Relaxed structures: Hg4ZnTe5

Films of Hg4ZnTe5 with (11-20) faces were cut to different thicknesses. Each has the bulk's composition, and bare surfaces. Indices refer to the conventional cell of the ordered crystal (R3m). On the cubic axes of the simpler crystal in which Zn and Hg aren't told apart, (11-20) is of the type {110}. The in-plane lattice was held at the bulk's, and all atoms relaxed.

The (11-20) surface of Hg4ZnTe5 (R3m), 4.5 Å film, relaxed in r2SCAN (VASP):
20
Lattice="18.9342 0.0044 0 -1.1122 7.8635 0 0 0 15.2741" pbc="T T F"
Te 12.513 0.337 6.22
Te 4.637 1.779 6.194
Te 8.008 4.977 6.19
Te 0.154 6.436 6.188
Te 15.596 3.327 6.475
Hg 10.489 5.748 7.233
Hg 2.637 7.197 7.25
Zn 14.8 0.972 7.285
Hg 7.124 2.532 7.253
Hg 18.164 4.068 7.348
Hg 18.72 0.136 7.926
Hg 11.045 1.817 8.041
Hg 3.193 3.265 8.024
Zn 14.244 4.904 7.989
Hg 6.568 6.464 8.021
Te 15.04 7.259 8.799
Te 8.564 1.045 9.084
Te 0.71 2.504 9.086
Te 11.957 4.269 9.054
Te 4.081 5.711 9.08

The (11-20) surface of Hg4ZnTe5 (R3m), 4.5 Å film, relaxed in PBEsol (VASP):
20
Lattice="18.7507 0 0 -1.1032 7.8001 0 0 0 15.2741" pbc="T T F"
Te 12.393 0.331 6.228
Te 4.588 1.769 6.204
Te 7.928 4.934 6.197
Te 0.142 6.397 6.197
Te 15.446 3.288 6.451
Hg 10.391 5.694 7.225
Hg 2.606 7.142 7.247
Zn 14.666 0.954 7.297
Hg 7.057 2.508 7.251
Hg 17.983 4.033 7.33
Hg 18.535 0.133 7.944
Hg 10.943 1.794 8.049
Hg 3.158 3.242 8.027
Zn 14.115 4.854 7.977
Hg 6.505 6.409 8.023
Te 14.894 7.188 8.823
Te 11.842 4.231 9.046
Te 8.48 1.034 9.077
Te 0.693 2.497 9.077
Te 4.036 5.669 9.07

The (11-20) surface of Hg4ZnTe5 (R3m), 6.8 Å film, relaxed in r2SCAN (VASP):
30
Lattice="18.9342 0.0044 0 -1.1122 7.8635 0 0 0 17.5482" pbc="T T F"
Te 4.486 1.949 6.244
Te 7.837 5.141 6.238
Te 12.462 0.468 6.261
Te -0.083 6.669 6.255
Te 15.421 3.44 6.51
Hg 10.449 5.785 6.926
Hg 7.11 2.543 6.963
Hg 18.07 4.115 7.02
Hg 2.545 7.241 6.962
Zn 14.849 0.977 7.145
Te 8.618 1.037 8.774
Hg 11.513 1.375 8.774
Te 0.714 2.589 8.774
Hg 3.627 2.867 8.774
Te 11.899 4.243 8.774
Zn 14.543 4.54 8.774
Te 4.063 5.739 8.774
Hg 6.966 6.042 8.774
Te 15.042 7.266 8.774
Hg -0.963 7.632 8.774
Zn 14.849 0.977 10.403
Hg 18.07 4.115 10.528
Hg 7.11 2.543 10.585
Hg 10.449 5.785 10.622
Hg 2.545 7.241 10.587
Te 15.421 3.44 11.038
Te 12.462 0.468 11.287
Te 4.486 1.949 11.304
Te 7.837 5.141 11.311
Te -0.083 6.669 11.293

The (11-20) surface of Hg4ZnTe5 (R3m), 6.8 Å film, relaxed in PBEsol (VASP):
30
Lattice="18.7507 0 0 -1.1032 7.8001 0 0 0 17.5482" pbc="T T F"
Te 12.328 0.471 6.28
Te 4.444 1.933 6.267
Te 7.755 5.103 6.261
Te -0.082 6.608 6.277
Te 15.273 3.412 6.515
Hg 10.345 5.741 6.948
Hg 7.047 2.526 6.983
Hg 17.906 4.067 7.038
Hg 2.526 7.184 6.978
Zn 14.703 0.964 7.158
Te 8.544 1.022 8.774
Hg 11.396 1.389 8.774
Te 0.706 2.54 8.774
Hg 3.569 2.847 8.774
Te 11.796 4.214 8.774
Zn 14.427 4.494 8.774
Te 4.022 5.678 8.774
Hg 6.878 6.009 8.774
Te 14.899 7.189 8.774
Hg -0.982 7.549 8.774
Zn 14.703 0.964 10.39
Hg 17.906 4.067 10.51
Hg 7.047 2.526 10.565
Hg 10.345 5.741 10.601
Hg 2.526 7.184 10.57
Te 15.273 3.412 11.033
Te 12.328 0.471 11.268
Te 4.444 1.933 11.281
Te 7.755 5.103 11.288
Te -0.082 6.608 11.272

The (11-20) surface of Hg4ZnTe5 (R3m), 9.1 Å film, relaxed in r2SCAN (VASP):
40
Lattice="18.9342 0.0044 0 -1.1122 7.8635 0 0 0 19.8224" pbc="T T F"
Te 12.51 0.359 6.148
Te 4.566 1.85 6.105
Te 7.999 5.016 6.098
Te 0.013 6.562 6.158
Te 15.455 3.435 6.554
Hg 7.093 2.557 7.106
Hg 10.521 5.741 7.108
Hg 2.551 7.25 7.124
Zn 14.784 1.001 7.231
Hg 18.074 4.129 7.229
Hg 6.7 6.342 8.148
Hg 3.333 3.198 8.179
Hg 18.851 0.035 8.28
Hg 11.196 1.584 8.279
Zn 14.502 4.6 8.707
Te 14.991 7.316 8.864
Te 8.507 1.085 8.975
Te 0.671 2.638 9.002
Te 11.888 4.249 8.999
Te 4.039 5.804 8.966
Te 12.444 0.317 10.823
Te 7.951 5.017 10.847
Te 0.114 6.57 10.82
Te 4.595 1.872 10.856
Te 15.547 3.384 10.958
Zn 15.058 0.668 11.116
Hg 18.295 3.966 11.542
Hg 10.64 5.516 11.543
Hg 2.777 7.13 11.644
Hg 7.256 2.41 11.674
Hg 18.63 0.197 12.593
Zn 14.228 4.933 12.591
Hg 11.077 1.81 12.715
Hg 3.107 3.318 12.698
Hg 6.537 6.488 12.716
Te 14.899 7.367 13.268
Te 8.555 1.084 13.724
Te 0.569 2.63 13.664
Te 11.954 4.291 13.674
Te 4.01 5.782 13.717

The (11-20) surface of Hg4ZnTe5 (R3m), 9.1 Å film, relaxed in PBEsol (VASP):
40
Lattice="18.7507 0 0 -1.1032 7.8001 0 0 0 19.8224" pbc="T T F"
Te 12.364 0.394 6.198
Te 4.472 1.884 6.168
Te 7.861 5.032 6.163
Te -0.02 6.544 6.194
Te 15.287 3.411 6.565
Hg 7 2.558 7.092
Hg 10.385 5.718 7.09
Hg 2.514 7.208 7.107
Hg 17.894 4.104 7.203
Zn 14.643 0.991 7.265
Hg 11.163 1.534 8.429
Hg 3.369 3.069 8.414
Hg 6.716 6.214 8.39
Hg 17.612 7.725 8.447
Zn 14.384 4.56 8.731
Te 8.427 1.105 8.948
Te 3.98 5.764 8.947
Te 14.843 7.242 8.887
Te 0.633 2.604 8.972
Te 11.773 4.239 8.962
Te 12.325 0.339 10.86
Te 4.531 1.864 10.875
Te 15.394 3.342 10.936
Te 7.875 5.005 10.875
Te 0.082 6.504 10.85
Zn 14.935 0.66 11.091
Hg 7.268 2.314 11.433
Hg 18.163 3.825 11.376
Hg 10.611 5.434 11.393
Hg 2.817 6.969 11.409
Hg 18.445 0.204 12.619
Zn 14.092 4.891 12.557
Hg 10.936 1.818 12.732
Hg 3.066 3.308 12.716
Hg 6.449 6.458 12.731
Te 14.735 7.311 13.257
Te 0.532 2.644 13.628
Te 11.813 4.294 13.624
Te 8.413 1.132 13.66
Te 3.921 5.784 13.654
